Relaxed structures: LiAlS2

In LiAlS2, every S atom was replaced by O, Se or Te. Each began in the structure of LiAlS2, and the atoms and the lattice relaxed within its symmetry.

LiAlS2 (I-42d), relaxed in MS-B86bl (VASP):
{"group": "I-42d", "cell": {"a": 5.636, "c": 10.254}, "sites": [["Al", "4b", 0, 0, 0.5], ["Li", "4a", 0, 0, 0], ["S", "8d", 0.2196, 0.75, 0.625]]}

LiAlS2 (I-42d), relaxed in optB88-vdW (CP2K):
{"group": "I-42d", "cell": {"a": 5.558, "c": 10.232}, "sites": [["Al", "4b", 0, 0, 0.5], ["Li", "4a", 0, 0, 0], ["S", "8d", 0.2256, 0.75, 0.625]]}

LiAlO2 (I-42d), relaxed in AM05 (VASP):
{"group": "I-42d", "cell": {"a": 4.43, "c": 8.336}, "sites": [["Al", "4b", 0, 0, 0.5], ["Li", "4a", 0, 0, 0], ["O", "8d", 0.2065, 0.75, 0.625]]}

LiAlO2 (I-42d), relaxed in MS-B86bl (VASP):
{"group": "I-42d", "cell": {"a": 4.457, "c": 8.367}, "sites": [["Al", "4b", 0, 0, 0.5], ["Li", "4a", 0, 0, 0], ["O", "8d", 0.2048, 0.75, 0.625]]}

LiAlO2 (I-42d), relaxed in optB88-vdW (CP2K):
{"group": "I-42d", "cell": {"a": 4.422, "c": 8.357}, "sites": [["Al", "4b", 0, 0, 0.5], ["Li", "4a", 0, 0, 0], ["O", "8d", 0.206, 0.75, 0.625]]}

LiAlSe2 (I-42d), relaxed in MS-B86bl (VASP):
{"group": "I-42d", "cell": {"a": 5.946, "c": 10.841}, "sites": [["Al", "4b", 0, 0, 0.5], ["Li", "4a", 0, 0, 0], ["Se", "8d", 0.2238, 0.75, 0.625]]}

LiAlSe2 (I-42d), relaxed in optB88-vdW (CP2K):
{"group": "I-42d", "cell": {"a": 5.866, "c": 10.858}, "sites": [["Al", "4b", 0, 0, 0.5], ["Li", "4a", 0, 0, 0], ["Se", "8d", 0.2309, 0.75, 0.625]]}

LiAlTe2 (I-42d), relaxed in MS-B86bl (VASP):
{"group": "I-42d", "cell": {"a": 6.462, "c": 11.913}, "sites": [["Al", "4b", 0, 0, 0.5], ["Li", "4a", 0, 0, 0], ["Te", "8d", 0.2279, 0.75, 0.625]]}

LiAlTe2 (I-42d), relaxed in optB88-vdW (CP2K):
{"group": "I-42d", "cell": {"a": 6.373, "c": 11.923}, "sites": [["Al", "4b", 0, 0, 0.5], ["Li", "4a", 0, 0, 0], ["Te", "8d", 0.2357, 0.75, 0.625]]}

LiAlSe2 (I-42d), held on the lattice of LiAlS2, relaxed in r2SCAN (our DFT code):
{"group": "I-42d", "cell": {"a": 5.569, "c": 10.212}, "sites": [["Al", "4b", 0, 0, 0.5], ["Li", "4a", 0, 0, 0], ["Se", "8d", 0.2441, 0.75, 0.625]]}

LiAlSe2 (I-42d), held on the lattice of LiAlS2, relaxed in PBEsol (our DFT code):
{"group": "I-42d", "cell": {"a": 5.553, "c": 10.151}, "sites": [["Al", "4b", 0, 0, 0.5], ["Li", "4a", 0, 0, 0], ["Se", "8d", 0.2474, 0.75, 0.625]]}

LiAlSe2 (I-42d), held on the lattice of LiAlS2, relaxed in AM05 (VASP):
{"group": "I-42d", "cell": {"a": 5.59, "c": 10.174}, "sites": [["Al", "4b", 0, 0, 0.5], ["Li", "4a", 0, 0, 0], ["Se", "8d", 0.2449, 0.75, 0.625]]}

LiAlSe2 (I-42d), held on the lattice of LiAlS2, relaxed in MS-B86bl (VASP):
{"group": "I-42d", "cell": {"a": 5.636, "c": 10.256}, "sites": [["Al", "4b", 0, 0, 0.5], ["Li", "4a", 0, 0, 0], ["Se", "8d", 0.2419, 0.75, 0.625]]}

LiAlSe2 (I-42d), held on the lattice of LiAlS2, relaxed in optB88-vdW (CP2K):
{"group": "I-42d", "cell": {"a": 5.558, "c": 10.231}, "sites": [["Al", "4b", 0, 0, 0.5], ["Li", "4a", 0, 0, 0], ["Se", "8d", 0.2476, 0.75, 0.625]]}
